Computed properties of Cu8Sb (I4/mmm)

The starting structure is a calculated one from the Alexandria database (agm003267010).

Structure relaxed by r2SCAN in our DFT code. Also run on that structure: the hybrid HSE06 (our DFT code). Relaxed separately: PBEsol (our DFT code) and the machine-learned potential PET-MAD-S 1.6.

Computing times, on virtual CPUs of a shared AMD EPYC server
Method | k-points | One run
r2SCAN (our DFT code) | 9×9×9 | 88 s on 1 CPU
r2SCAN (VASP) | 9×9×9 | not given
PBEsol (our DFT code) | 9×9×9 | 54 s on 1 CPU
MS1 (VASP) | 9×9×9 | not given
r2SCAN+SOC (our DFT code) | 9×9×9 | 98 s on 2 CPUs
HSE06 (our DFT code) | 9×9×9 | 46 s on 16 CPUs
PET-MAD-S 1.6 | n/a | under 1 s on 1 CPU
One run is the wall time to compute the 9-atom cell from scratch, at fixed geometry with those k-points, plus any analysis of its bands, orbitals and charges, which differs between methods.

HSE06 tends to make a metal's bands too wide and its moments too large, so a GGA is often nearer to measurement. The density of states is a broadened average over interpolated bands, and can be 20% or more from the value at the Fermi level itself.

Property | r2SCAN | HSE06 | PBEsol | PET-MAD-S 1.6
Formation energy (eV/atom) | 0.065 | n/a | 0.048 | 0.069
Volume per atom (Å³) | 12.70 | n/a | 12.51 | 12.76
Bulk modulus (GPa) | n/a | n/a | 147 | 118
Density of states at E_F (states/eV per atom) | 0.33 | 0.26 | 0.34 | n/a
Shear modulus (GPa) | n/a | n/a | 42 | 41
Debye temperature from elasticity (K) | n/a | n/a | 308 | 305
Highest phonon at Γ (cm⁻¹) | n/a | n/a | 225 | 215

It has no band gap in r2SCAN. It has none in HSE06 either.

At 0 K, PBEsol finds no imaginary vibration at the zone centre. In r2SCAN it is unstable against its elements.

The crystal is tetragonal (I4/mmm). Its primitive cell in fractional coordinates:
a, b, c = 5.828, 5.828, 5.828 Å; α, β, γ = 95.95°, 95.95°, 142.42°
Cu 0.3256 0.3256 0.6513
Cu 0.6744 0.6744 0.3487
Cu 0.3256 0.6744 0
Cu 0.6744 0.3256 0
Cu 0 0.3417 0.3417
Cu 0 0.6583 0.6583
Cu 0.3417 0 0.3417
Cu 0.6583 0 0.6583
Sb 0 0 0